Relaxed structures: Fe3Co2Ni

Biaxial strain was applied to Fe3Co2Ni in the (100) plane. Positive strain is tensile. Indices refer to the conventional cell of the ordered crystal (P2/m). On the cubic axes of the simpler crystal in which Co and Ni aren't told apart, (100) is of the type {110}. The atoms and the rest of the lattice relaxed, so that the only stress is the imposed one.

Fe3Co2Ni (P2/m), -1% biaxial strain in the (100) plane, spin-polarized, relaxed in PBE (VASP):
{"group": "P2/m", "cell": {"a": 6.296, "b": 2.8, "c": 7.982, "beta": 104.59}, "sites": [["Co", "1b", 0, 0.5, 0], ["Co", "1f", 0, 0.5, 0.5], ["Co", "2n", 0.3454, 0.5, 0.8288], ["Fe", "2m", 0.0178, 0, 0.7513], ["Fe", "2m", 0.3282, 0, 0.0743], ["Fe", "2m", 0.3457, 0, 0.576], ["Ni", "2n", 0.3101, 0.5, 0.3167]]}

Fe3Co2Ni (P2/m), +1% biaxial strain in the (100) plane, spin-polarized, relaxed in PBE (VASP):
{"group": "P2/m", "cell": {"a": 6.215, "b": 2.857, "c": 8.143, "beta": 105.27}, "sites": [["Co", "1b", 0, 0.5, 0], ["Co", "1f", 0, 0.5, 0.5], ["Co", "2n", 0.3432, 0.5, 0.8281], ["Fe", "2m", 0.0151, 0, 0.7504], ["Fe", "2m", 0.3287, 0, 0.0738], ["Fe", "2m", 0.3447, 0, 0.575], ["Ni", "2n", 0.3133, 0.5, 0.315]]}

Fe3Co2Ni (P2/m), +2% biaxial strain in the (100) plane, spin-polarized, relaxed in PBE (VASP):
{"group": "P2/m", "cell": {"a": 6.172, "b": 2.885, "c": 8.224, "beta": 105.57}, "sites": [["Co", "1b", 0, 0.5, 0], ["Co", "1f", 0, 0.5, 0.5], ["Co", "2n", 0.3423, 0.5, 0.8281], ["Fe", "2m", 0.0139, 0, 0.7499], ["Fe", "2m", 0.3289, 0, 0.0737], ["Fe", "2m", 0.3441, 0, 0.5747], ["Ni", "2n", 0.3149, 0.5, 0.3143]]}

Fe3Co2Ni (P2/m), +2% biaxial strain in the (100) plane, other dimensions held, spin-polarized, relaxed in PBE (VASP):
{"group": "P2/m", "cell": {"a": 6.262, "b": 2.885, "c": 8.224, "beta": 105.18}, "sites": [["Co", "1b", 0, 0.5, 0], ["Co", "1f", 0, 0.5, 0.5], ["Co", "2n", 0.3434, 0.5, 0.8288], ["Fe", "2m", 0.0155, 0, 0.7503], ["Fe", "2m", 0.3285, 0, 0.0739], ["Fe", "2m", 0.3449, 0, 0.5751], ["Ni", "2n", 0.3127, 0.5, 0.3145]]}
